Relaxed structures: Ba2PtSe

In Ba2PtSe, every Ba atom was replaced by Ca or Sr. Each began in the structure of Ba2PtSe, and the atoms and the lattice relaxed within its symmetry.

Ba2PtSe (P4/mmm), relaxed in PBEsol (Quantum ESPRESSO):
{"group": "P4/mmm", "cell": {"a": 4.556, "c": 6.44}, "sites": [["Ba", "1a", 0, 0, 0], ["Ba", "1d", 0.5, 0.5, 0.5], ["Pt", "1b", 0, 0, 0.5], ["Se", "1c", 0.5, 0.5, 0]]}

Ba2PtSe (P4/mmm), relaxed in TM (VASP):
{"group": "P4/mmm", "cell": {"a": 4.581, "c": 6.476}, "sites": [["Ba", "1a", 0, 0, 0], ["Ba", "1d", 0.5, 0.5, 0.5], ["Pt", "1b", 0, 0, 0.5], ["Se", "1c", 0.5, 0.5, 0]]}

Ca2PtSe (P4/mmm), relaxed in TM (VASP):
{"group": "P4/mmm", "cell": {"a": 4.137, "c": 5.853}, "sites": [["Ca", "1a", 0, 0, 0], ["Ca", "1d", 0.5, 0.5, 0.5], ["Pt", "1b", 0, 0, 0.5], ["Se", "1c", 0.5, 0.5, 0]]}

Sr2PtSe (P4/mmm), held on the lattice of Ba2PtSe, relaxed in r2SCAN (VASP):
{"group": "P4/mmm", "cell": {"a": 4.617, "c": 6.525}, "sites": [["Pt", "1b", 0, 0, 0.5], ["Se", "1c", 0.5, 0.5, 0], ["Sr", "1a", 0, 0, 0], ["Sr", "1d", 0.5, 0.5, 0.5]]}

Sr2PtSe (P4/mmm), held on the lattice of Ba2PtSe, relaxed in PBEsol (Quantum ESPRESSO):
{"group": "P4/mmm", "cell": {"a": 4.556, "c": 6.44}, "sites": [["Pt", "1b", 0, 0, 0.5], ["Se", "1c", 0.5, 0.5, 0], ["Sr", "1a", 0, 0, 0], ["Sr", "1d", 0.5, 0.5, 0.5]]}

Sr2PtSe (P4/mmm), held on the lattice of Ba2PtSe, relaxed in TM (VASP):
{"group": "P4/mmm", "cell": {"a": 4.581, "c": 6.476}, "sites": [["Pt", "1b", 0, 0, 0.5], ["Se", "1c", 0.5, 0.5, 0], ["Sr", "1a", 0, 0, 0], ["Sr", "1d", 0.5, 0.5, 0.5]]}
